Computed properties of Hf3V2CN4 (R3m)

Hf3V2CN4 was modelled from Hf3Ti2CN4 (R3m; itself made from HfN by substitution) by replacing Ti by V. The last PBE run on this cell left a force of 0.19 eV/Å, so it isn't at rest in the electronic state that this run found.

How was it computed?
Quantum ESPRESSO relaxed the cell in PBE, with GBRV 1.5 ultrasoft PBE pseudopotentials, cutoffs of 45 Ry for the orbitals and 360 Ry for the density, and Gaussian smearing of 0.1 eV. A copy was also relaxed with the machine-learned potential PET-OMat-S.

Computing times, on virtual CPUs of a shared server
Method | k-points | One run
PBE (Quantum ESPRESSO) | 11×11×11 | 11 min on 16 CPUs
TPSS (VASP) | 11×11×11 | not given
PET-OMat-S | n/a | under 1 s on 1 CPU
One run is the wall time to compute the 10-atom cell from scratch, at fixed geometry with those k-points, plus any analysis of its bands, orbitals and charges, which differs between methods.

The formation energy's elemental references include diamond-cubic C. The spins were started parallel, and another order may lie lower. A review of the runs doubts the spin moment per atom from PBE (Quantum ESPRESSO), as the run may have ended in a false, metastable or unconverged electronic or spin state.

Where are the atoms?
data_Hf3V2CN4
_symmetry_space_group_name_H-M 'R3m'
_symmetry_Int_Tables_number 160
_cell_length_a 3.174
_cell_length_b 3.174
_cell_length_c 37.179
_cell_angle_alpha 90
_cell_angle_beta 90
_cell_angle_gamma 120
loop_
_atom_site_label
_atom_site_fract_x
_atom_site_fract_y
_atom_site_fract_z
C1 0 0 0.3028
N1 0 0 0.8958
N2 0 0 0.4948
N3 0 0 0.1009
N4 0 0 0.7072
V1 0 0 0.7922
V2 0 0 0.4068
Hf1 0 0 0.0049
Hf2 0 0 0.6003
Hf3 0 0 0.1943

What is known of its stability?
At 0 K, PET-OMat-S finds no imaginary vibration in a supercell of 40 atoms.

What does the calculation predict?
Method | Formation energy (eV/atom) | Spin moment per atom (μB) | Volume per atom (Å³) | Bulk modulus (GPa)
PBE | −1.247 | 0.07 | 10.81 | n/a
PET-OMat-S | −1.321 | n/a | 10.77 | 236

It has no band gap in PBE, and the states at the Fermi level are mainly V d and Hf d. In VASP, PBE converged to another spin state. Local-orbital PBE in the program CP2K has no result, as it didn't converge within the allowed steps.